Computed properties of MgNiAgIn (P-42m)

MgNiAgIn was modelled from MgIrAgIn (F-43m) by rearranging the Ag and Ir atoms into a pattern of space group P-42m, then replacing Ir by Ni.

We optimised the atoms and lattice with plane-wave r2SCAN in VASP, keeping the symmetry. For comparison we relaxed it with the machine-learned potential MACE-MPA-0.

Computing times, on virtual CPUs of a shared Intel Xeon server
Method | k-points | One run
r2SCAN (VASP) | 5×5×5 | not given
SCAN+rVV10 (VASP) | 5×5×5 | not given
MACE-MPA-0 | n/a | under 1 s on 1 CPU
PBEsol+DMFT (w2dynamics) | 6×6×6 | 16 min on 16 CPUs
One run is the wall time to compute the 16-atom cell from scratch, at fixed geometry with those k-points, plus any analysis of its bands, orbitals and charges, which differs between methods. DMFT's k-points and times are for primitive cells, which can have fewer atoms, and one run covers its bands and all the iterations of its loop.

The properties listed below are for a state with no moment on Ni. The density of states is a broadened average over interpolated bands, and can be 20% or more from the value at the Fermi level itself.

Method | Formation energy (eV/atom) | Volume per atom (Å³) | Bulk modulus (GPa) | Density of states within 0.4 eV of E_F (states/eV per atom)
r2SCAN | −0.140 | 16.50 | n/a | 0.38
MACE-MPA-0 | −0.137 | 17.00 | 84 | n/a

It has no band gap in r2SCAN. Dynamical mean-field theory (PBEsol+DMFT in w2dynamics; U = 8.5 eV and J = 0.93 eV on Ni d) describes the paramagnet at 600 K. Such results depend on U and J. The paramagnet is a Fermi liquid. It has a mass enhancement of 1.2 and no large unscreened d moment.

At 0 K, MACE-MPA-0 finds no imaginary vibration at the zone centre.

The crystal is tetragonal (P-42m). Its primitive cell in POSCAR format:
MgNiAgIn
1.0
0 0 6.3324
6.3324 0 0
0 6.5833 0
Mg Ag Ni In
4 4 4 4
Direct
0.9996 0.9996 0.0123
0.9996 0.5004 0.4877
0.5004 0.9996 0.4877
0.5004 0.5004 0.0123
0.25 0.25 0.25
0.25 0.75 0.75
0.75 0.25 0.75
0.75 0.75 0.75
0.75 0.75 0.25
0.75 0.25 0.25
0.25 0.75 0.25
0.25 0.25 0.75
0.5031 0.5031 0.4822
0.5031 0.9969 0.0178
0.9969 0.5031 0.0178
0.9969 0.9969 0.4822